Sc2TeSe (P3m1)

Sc2TeSe was derived from Bi2TeSe (P3m1; itself made from BiTe by substitution) by replacing Bi by Sc.

The geometry is from PBE+D3(BJ) (VASP, 450 eV cutoff) under symmetry constraints.

Computing times, on virtual CPUs of a shared server
Method | k-points | One run
PBE+D3(BJ) (VASP) | 8×8×1 | 3.6 min on 2 CPUs
One run is the wall time to compute the 12-atom cell from scratch, at fixed geometry with those k-points, plus any analysis of its bands, orbitals and charges, which differs between methods.

The density of states is a broadened average over interpolated bands, and can be 20% or more from the value at the Fermi level itself.

The crystal is trigonal (P3m1). Its primitive cell in fractional coordinates:
a, b, c = 3.864, 3.864, 22.181 Å; α, β, γ = 90°, 90°, 120°
Se 0.3333 0.6667 0.0699
Se 0 0 0.3706
Se 0.3333 0.6667 0.7832
Te 0.6667 0.3333 0.9348
Te 0 0 0.6308
Te 0.6667 0.3333 0.2194
Sc 0.6667 0.3333 0.7132
Sc 0.3333 0.6667 0.3046
Sc 0 0 0.1297
Sc 0 0 0.858
Sc 0.3333 0.6667 0.5468
Sc 0.6667 0.3333 0.4388

Method | Formation energy (eV/atom) | Volume per atom (Å³) | Density of states within 0.4 eV of E_F (states/eV per atom)
PBE+D3(BJ) | −1.270 | 23.90 | 0.54

It has no band gap in PBE+D3(BJ), and the states at the Fermi level are mainly Sc d.